Relaxed structures: Ir2PtNiSi4

Biaxial strain was applied to Ir2PtNiSi4 in the (001) plane. Positive strain is tensile. Indices refer to the conventional cell of the ordered crystal (Pm). The atoms and the rest of the lattice relaxed, so that the only stress is the imposed one.

Ir2PtNiSi4 (Pm), -1% biaxial strain in the (001) plane, relaxed in PBEsol (VASP):
{"group": "Pm", "cell": {"a": 5.264, "b": 3.457, "c": 6.039, "beta": 90.28}, "sites": [["Ir", "1a", 0.5041, 0, 0.2978], ["Ir", "1b", 0.498, 0.5, 0.6963], ["Ni", "1a", 0.0045, 0, 0.2056], ["Pt", "1b", 0.9956, 0.5, 0.8079], ["Si", "1a", 0.1842, 0, 0.5725], ["Si", "1a", 0.6739, 0, 0.9292], ["Si", "1b", 0.3225, 0.5, 0.0804], ["Si", "1b", 0.8174, 0.5, 0.4101]]}

Ir2PtNiSi4 (Pm), -2% biaxial strain in the (001) plane, relaxed in PBEsol (VASP):
{"group": "Pm", "cell": {"a": 5.211, "b": 3.422, "c": 6.096, "beta": 90.22}, "sites": [["Ir", "1a", 0.5043, 0, 0.2968], ["Ir", "1b", 0.4978, 0.5, 0.6962], ["Ni", "1a", 0.005, 0, 0.2063], ["Pt", "1b", 0.9955, 0.5, 0.8078], ["Si", "1a", 0.184, 0, 0.5707], ["Si", "1a", 0.6741, 0, 0.931], ["Si", "1b", 0.3209, 0.5, 0.0793], ["Si", "1b", 0.8184, 0.5, 0.4119]]}

Ir2PtNiSi4 (Pm), -3% biaxial strain in the (001) plane, relaxed in PBEsol (VASP):
{"group": "Pm", "cell": {"a": 5.158, "b": 3.387, "c": 6.156, "beta": 90.16}, "sites": [["Ir", "1a", 0.5045, 0, 0.2958], ["Ir", "1b", 0.4979, 0.5, 0.6961], ["Ni", "1a", 0.0053, 0, 0.207], ["Pt", "1b", 0.9955, 0.5, 0.8078], ["Si", "1a", 0.1838, 0, 0.5688], ["Si", "1a", 0.6744, 0, 0.9327], ["Si", "1b", 0.3192, 0.5, 0.0781], ["Si", "1b", 0.8194, 0.5, 0.4136]]}

Ir2PtNiSi4 (Pm), -3% biaxial strain in the (001) plane, other dimensions held, relaxed in PBEsol (VASP):
{"group": "Pm", "cell": {"a": 5.158, "b": 3.387, "c": 5.984, "beta": 90.33}, "sites": [["Ir", "1a", 0.5067, 0, 0.2996], ["Ir", "1b", 0.4955, 0.5, 0.6949], ["Ni", "1a", 0.0074, 0, 0.2025], ["Pt", "1b", 0.9931, 0.5, 0.8104], ["Si", "1a", 0.1799, 0, 0.5703], ["Si", "1a", 0.6721, 0, 0.931], ["Si", "1b", 0.3225, 0.5, 0.0806], ["Si", "1b", 0.8227, 0.5, 0.4107]]}
